Crystal record: YAuOS (Cmme)

YAuOS was built from LaAuOS (Cmme) by replacing La by Y.

Method
VASP relaxed the cell in PBEsol, with PBE PAW potentials (O, S, Y_sv, Au), a 520 eV cutoff, Gaussian smearing of 0.1 eV. That geometry also served for G0W0@HSE06 (VASP). A copy was also relaxed with the machine-learned potential SevenNet-0 and r2SCAN (VASP).

Computing times, on virtual CPUs of a shared Intel Xeon server
Method | k-points | One run
PBEsol (VASP) | 10×10×5 | 67 s on 6 CPUs
r2SCAN (VASP) | 10×10×5 | 80 s on 12 CPUs
mBEEF (VASP) | 10×10×5 | 6.1 min on 2 CPUs
HSE06 (VASP) | 6×6×3 | 19 min on 16 CPUs
G0W0@HSE06 (VASP) | 4×4×2 | 45 min on 16 CPUs
evGW0@PBEsol (VASP) | 4×4×2 | 21 min on 16 CPUs
SevenNet-0 | n/a | under 1 s on 1 CPU
One run is the wall time to compute the 8-atom cell from scratch, at fixed geometry with those k-points, plus any analysis of its bands, orbitals and charges, which differs between methods.

The G0W0@HSE06 gap is rough, as its basis and k-mesh aren't fully converged. The formation energy's elemental references include the S8 molecule.

Structure
data_YAuOS
_symmetry_space_group_name_H-M 'Cmme'
_symmetry_Int_Tables_number 67
_cell_length_a 5.532
_cell_length_b 5.542
_cell_length_c 8.915
_cell_angle_alpha 90
_cell_angle_beta 90
_cell_angle_gamma 90
loop_
_atom_site_label
_atom_site_fract_x
_atom_site_fract_y
_atom_site_fract_z
O1 0.25 0 0.5
S1 0 0.25 0.2171
Y1 0 0.25 0.6221
Au1 0.25 0.25 0

Y has 4 O at 2.24 Å.

Properties
Property | PBEsol | G0W0@HSE06 | SevenNet-0 | r2SCAN
Band gap (eV) | 0.33 | 0.83 | n/a | 0.78
Formation energy (eV/atom) | −2.010 | n/a | −1.933 | −2.182
Volume per atom (Å³) | 17.08 | n/a | 17.82 | 17.64
Bulk modulus (GPa) | n/a | n/a | 87 | n/a

In PBEsol the gap is direct; the conduction edge is mainly Au p and Y d. The self-consistent evGW0@PBEsol in the program VASP gives a band gap of 0.66 eV.

Stability
At 0 K, SevenNet-0 finds no imaginary vibration in a supercell of 32 atoms.